Crystal record: Nb2Ti2MoWCo2 (P4mm)

Nb2Ti2MoWCo2 was modelled from HfTiMoCo (P4mm) by replacing Hf by Nb, then making a 1 + 1 superlattice of Mo and W (110) planes.

r2SCAN: meta-GGA DFT (VASP), gave the structure
PBEsol: plane-wave DFT (VASP), relaxed for itself
PET-OMat-S: machine-learned potential, relaxed for itself
r2SCAN-L: meta-GGA DFT (VASP), at the r2SCAN geometry

Computing times, on virtual CPUs of a shared Intel Xeon server
Method | k-points | One run
r2SCAN (VASP) | 8×8×6 | not given
r2SCAN (GPAW) | 8×8×6 | 3.4 min on 8 CPUs
PBEsol (VASP) | 8×8×6 | not given
r2SCAN-L (VASP) | 8×8×6 | not given
PET-OMat-S | n/a | under 1 s on 1 CPU
One run is the wall time to compute the 8-atom cell from scratch, at fixed geometry with those k-points, plus any analysis of its bands, orbitals and charges, which differs between methods.

The properties listed below are for a state with no moment on Co. r2SCAN-L is an orbital-free form of r2SCAN, which takes the density's Laplacian in place of the kinetic energy density. The density of states is a broadened average over interpolated bands, and can be 20% or more from the value at the Fermi level itself. The k-mesh alone can make changes of about 3% in the density of states, so its trend here is hardly resolved.

Property | Method and value
Formation energy (eV/atom) | r2SCAN gives −0.078, PBEsol gives −0.145, PET-OMat-S gives −0.122
Volume per atom (Å³) | r2SCAN gives 15.00, PBEsol gives 14.64, PET-OMat-S gives 15.23
Bulk modulus (GPa) | PET-OMat-S gives 181
Density of states within 0.4 eV of E_F (states/eV per atom) | r2SCAN gives 0.84, PBEsol gives 0.91, r2SCAN-L gives 0.91

It has no band gap in r2SCAN. The hybrid HSE12s in the program VASP has no result, as it failed a test of convergence. The hybrid HSE06 in the program VASP has no result, as it failed a test of convergence.

At 0 K, PET-OMat-S finds no imaginary vibration in a supercell of 64 atoms.

The crystal is tetragonal (P4mm). Its primitive cell in POSCAR format:
Nb2Ti2MoWCo2
1.0
0 4.4297 0
0 0 4.4297
6.1166 0 0
Ti Co W Mo Nb
2 2 1 1 2
Direct
0 0 0.5171
0.5 0.5 0.5171
0.5 0 0.7596
0 0.5 0.7619
0.5 0 0.2629
0 0.5 0.2645
0 0 0.0042
0.5 0.5 0.0042